Computed properties of WTiSiC3 (P3m1)

The starting structure is that of SiC (F-43m), with 1/3 of the Si replaced by Ti and 1/3 of the Si replaced by W in one ordered arrangement.

How was it computed?
We optimised the atoms and lattice with plane-wave r2SCAN in our DFT code, keeping the symmetry. For comparison we relaxed it with the hybrid HSE06 (our DFT code), PBEsol (our DFT code) and the machine-learned potential PET-OMat-S.

Computing times, on virtual CPUs of a shared AMD EPYC server
Method | k-points | One run
r2SCAN (our DFT code) | 14×14×5 | 77 s on 1 CPU
r2SCAN (VASP) | 14×14×5 | not given
PBEsol (our DFT code) | 14×14×5 | 49 s on 1 CPU
MS-PBEl (VASP) | 14×14×5 | not given
LAK (VASP) | 14×14×5 | not given
HSE06 (our DFT code) | 11×11×4 | 1.8 min on 2 CPUs
RPA@PBEsol (VASP) | n/a | not given
PET-OMat-S | n/a | under 1 s on 1 CPU
PBEsol+DMFT (w2dynamics) | 18×18×6 | not given
One run is the wall time to compute the 6-atom cell from scratch, at fixed geometry with those k-points, plus any analysis of its bands, orbitals and charges, which differs between methods. The RPA's time for a cell covers about twenty starts of its program, on the primitive cell and several k-meshes, which count as one run. DMFT's k-points and times are for primitive cells, which can have fewer atoms, and one run covers its bands and all the iterations of its loop.

The formation energy's elemental references include diamond-cubic C. HSE06 tends to make a metal's bands too wide and its moments too large, so a GGA is often nearer to measurement. The density of states is a broadened average over interpolated bands, and can be 20% or more from the value at the Fermi level itself.

Where are the atoms?
The crystal is trigonal (P3m1). Its primitive cell in fractional coordinates:
a, b, c = 3.177, 3.177, 8.301 Å; α, β, γ = 90°, 90°, 120°
C 0 0 0.9798
C 0.6667 0.3333 0.6804
C 0.3333 0.6667 0.3302
Si 0 0 0.7544
Ti 0.3333 0.6667 0.0763
W 0.6667 0.3333 0.4289

What is known of its stability?
At 0 K, PBEsol finds almost no stiffness against one strain. In r2SCAN it is unstable against its elements. The RPA's numerical error is about 5 meV per atom in a crystal with a clear gap and 15 in one without (40 in a magnetic metal), or at times three times that, so it doesn't resolve smaller differences. In RPA@PBEsol (VASP), at the r2SCAN geometry and so with some strain energy, this crystal's formation energy from the elements is 0.158 eV/atom.

What does the calculation predict?
Formation energy (eV/atom): r2SCAN gives 0.025, HSE06 gives 0.119, PBEsol gives 0.139, PET-OMat-S gives 0.117
Volume per atom (Å³): r2SCAN gives 12.09, HSE06 gives 11.97, PBEsol gives 11.95, PET-OMat-S gives 12.26
Bulk modulus (GPa): r2SCAN gives 211, PET-OMat-S gives 191
Density of states at E_F (states/eV per atom): r2SCAN gives 0.35, HSE06 gives 0.28, PBEsol gives 0.38
Shear modulus (GPa): r2SCAN gives 54, PET-OMat-S gives 58
Highest phonon at Γ (cm⁻¹): PBEsol gives 782, PET-OMat-S gives 758

It has no band gap in r2SCAN, and the states at the Fermi level are mainly W d and Ti d. It has none in HSE06 either. Dynamical mean-field theory (PBEsol+DMFT in w2dynamics; U = 3.7 eV and J = 0.57 eV on Ti d) describes the paramagnet at 600 K. Such results depend on U and J. The paramagnet is a Fermi liquid. It has a mass enhancement of 1.0 and no large unscreened d moment.